Relaxed structures: KYS2

In KYS2, every Y atom was replaced by Sb or Lu. Each began in the structure of KYS2, and the atoms and the lattice relaxed within its symmetry.

KLuS2 (R-3m), relaxed in PBE (VASP):
{"group": "R-3m", "cell": {"a": 3.968, "c": 22.045}, "sites": [["K", "3b", 0, 0, 0.5], ["Lu", "3a", 0, 0, 0], ["S", "6c", 0, 0, 0.2674]]}

KSbS2 (R-3m), held on the lattice of KYS2, relaxed in PBE (VASP):
{"group": "R-3m", "cell": {"a": 4.051, "c": 22.094}, "sites": [["K", "3b", 0, 0, 0.5], ["S", "6c", 0, 0, 0.2642], ["Sb", "3a", 0, 0, 0]]}
